Relaxed structures: RuCoPtNi

In RuCoPtNi, every Ni atom was replaced by Cu, Rh or Ir. Each began in the structure of RuCoPtNi, and the atoms and the lattice relaxed within its symmetry.

RuCoPtIr (P4mm), held on the lattice of RuCoPtNi, spin-polarized, relaxed in PBEsol:
{"group": "P4mm", "cell": {"a": 2.625, "c": 7.141}, "sites": [["Co", "1b", 0.5, 0.5, 0.2584], ["Ir", "1b", 0.5, 0.5, 0.7398], ["Pt", "1a", 0, 0, 0.0154], ["Ru", "1a", 0, 0, 0.4864]]}
